Relaxed structures: Ti2CuAl

Shear strain was applied to Ti2CuAl between [001] and [110]. The strain is the decrease of the right angle between them, in hundredths of a radian. Only the atoms relaxed in the strained cells.

Ti2CuAl (P4/mmm), relaxed in r2SCAN (VASP):
{"group": "P4/mmm", "cell": {"a": 2.812, "c": 15.242}, "sites": [["Al", "2g", 0, 0, 0.1326], ["Cu", "2g", 0, 0, 0.3819], ["Ti", "1c", 0.5, 0.5, 0], ["Ti", "1d", 0.5, 0.5, 0.5], ["Ti", "2h", 0.5, 0.5, 0.2627]]}

Ti2CuAl (P4/mmm), +1.8% shear strain between [001] and [110], relaxed in r2SCAN (VASP):
{"group": "C2/m", "cell": {"a": 3.977, "b": 3.977, "c": 15.244, "beta": 91.03}, "sites": [["Al", "4i", 0.0017, 0, 0.1326], ["Cu", "4i", 0.0019, 0, 0.3818], ["Ti", "2b", 0, 0.5, 0], ["Ti", "2d", 0, 0.5, 0.5], ["Ti", "4i", 0.0042, 0.5, 0.2627]]}

Ti2CuAl (P4/mmm), +1.8% shear strain between [001] and [110], relaxed in PBEsol (VASP):
{"group": "C2/m", "cell": {"a": 3.934, "b": 3.934, "c": 15.246, "beta": 91.03}, "sites": [["Al", "4i", 0.0015, 0, 0.1325], ["Cu", "4i", 0.0018, 0, 0.3814], ["Ti", "2b", 0, 0.5, 0], ["Ti", "2d", 0, 0.5, 0.5], ["Ti", "4i", 0.0038, 0.5, 0.2628]]}

Ti2CuAl (P4/mmm), +3.6% shear strain between [001] and [110], relaxed in r2SCAN (VASP):
{"group": "C2/m", "cell": {"a": 3.977, "b": 3.977, "c": 15.246, "beta": 92.06}, "sites": [["Al", "4i", 0.0036, 0, 0.1326], ["Cu", "4i", 0.004, 0, 0.3818], ["Ti", "2b", 0, 0.5, 0], ["Ti", "2d", 0, 0.5, 0.5], ["Ti", "4i", 0.0088, 0.5, 0.2627]]}

Ti2CuAl (P4/mmm), +3.6% shear strain between [001] and [110], relaxed in PBEsol (VASP):
{"group": "C2/m", "cell": {"a": 3.935, "b": 3.934, "c": 15.248, "beta": 92.06}, "sites": [["Al", "4i", 0.003, 0, 0.1325], ["Cu", "4i", 0.0036, 0, 0.3814], ["Ti", "2b", 0, 0.5, 0], ["Ti", "2d", 0, 0.5, 0.5], ["Ti", "4i", 0.0075, 0.5, 0.2628]]}

Ti2CuAl (P4/mmm), +5.4% shear strain between [001] and [110], relaxed in r2SCAN (VASP):
{"group": "C2/m", "cell": {"a": 3.978, "b": 3.977, "c": 15.249, "beta": 93.09}, "sites": [["Al", "4i", 0.0056, 0, 0.1326], ["Cu", "4i", 0.0062, 0, 0.3818], ["Ti", "2b", 0, 0.5, 0], ["Ti", "2d", 0, 0.5, 0.5], ["Ti", "4i", 0.0135, 0.5, 0.2627]]}

Ti2CuAl (P4/mmm), +5.4% shear strain between [001] and [110], relaxed in PBEsol (VASP):
{"group": "C2/m", "cell": {"a": 3.935, "b": 3.934, "c": 15.251, "beta": 93.09}, "sites": [["Al", "4i", 0.0046, 0, 0.1325], ["Cu", "4i", 0.0057, 0, 0.3814], ["Ti", "2b", 0, 0.5, 0], ["Ti", "2d", 0, 0.5, 0.5], ["Ti", "4i", 0.0114, 0.5, 0.2628]]}
